Crystal record: HfGaSi (Imma)

HfGaSi was modelled from HfGaAl (Imma) by replacing Al by Si.

How was it computed?
The geometry is from r2SCAN (our DFT code, 500 eV cutoff) under symmetry constraints. Values from the hybrid HSE06 (our DFT code) follow a separate relaxation.

Computing times, on virtual CPUs of a shared AMD EPYC server
Method | k-points | One run
r2SCAN (our DFT code) | 10×10×10 | 1.7 min on 1 CPU
r2SCAN+SOC (our DFT code) | 10×10×10 | 1.9 min on 2 CPUs
HSE06 (our DFT code) | 8×8×8 | 51 s on 6 CPUs
HISS (our DFT code) | 8×8×8 | 61 s on 6 CPUs
One run is the wall time to compute the 6-atom cell from scratch, at fixed geometry with those k-points, plus any analysis of its bands, orbitals and charges, which differs between methods.

The plasma energy is the unscreened one, from the bands' slopes on the Fermi surface, which was sampled on a fine grid of its own, and not on the k-mesh. It is not the plasmon's energy, which is shifted by transitions between bands. Among metals that have been measured, Drude fits to optical data mostly come within 10% of such values for simple and noble metals. They are up to about 40% lower for transition metals and their compounds, and lower still for strongly correlated ones. The mean over directions is a root mean square. Spin-orbit coupling can matter with Hf: in tests on metals with 5d elements, it lowered the plasma energy by 5% typically and 17% at most. The product ρλ of resistivity and mean free path follows from the Fermi surface alone, which was sampled on a fine grid of its own, and not on the k-mesh. It assumes one mean free path λ for all electrons, and gives neither ρ nor λ by itself. The smaller it is, the less resistivity a thin film's or wire's surfaces add. As a guide to real films it is rough: among metals that have been measured, fits to resistivity against thickness match it for some, and are larger for most, at times tenfold. The mean over directions is a harmonic one. Spin-orbit coupling can matter with Hf: in tests on W and Pt, it raised ρλ by 10 to 25%. HSE06 tends to make a metal's bands too wide and its moments too large, so a GGA is often nearer to measurement.

What does the calculation predict?
Property | r2SCAN | HSE06
Formation energy (eV/atom) | −0.190 | −0.186
Volume per atom (Å³) | 15.99 | 16.20
Drude plasma energy (mean over directions), in eV | 5.71 | n/a
Resistivity times mean free path, ρλ (mean over directions), in 10⁻¹⁶ Ω m² | 9.4 | n/a

It has no band gap in r2SCAN. It has none in HSE06 or HISS either. SG4 in the program VASP disagrees on the formation energy, giving −0.344 eV/atom.

What is known of its stability?
At 0 K, PBEsol in our DFT code finds an imaginary vibration in a supercell of 48 atoms, which may only come from too few k-points.

Where are the atoms?
The crystal is orthorhombic (Imma). Its primitive cell in JSON:
{"lattice_angstrom": [[-2.5302, 2.619, 3.6186], [2.5302, -2.619, 3.6186], [2.5302, 2.619, -3.6186]], "species": ["Si", "Si", "Ga", "Ga", "Hf", "Hf"], "fractional": [[0.0, 0.0, 0.0], [0.5, 0.0, 0.5], [0.0, 0.0, 0.5], [0.0, 0.5, 0.0], [0.3735, 0.6235, 0.75], [0.6265, 0.3765, 0.25]]}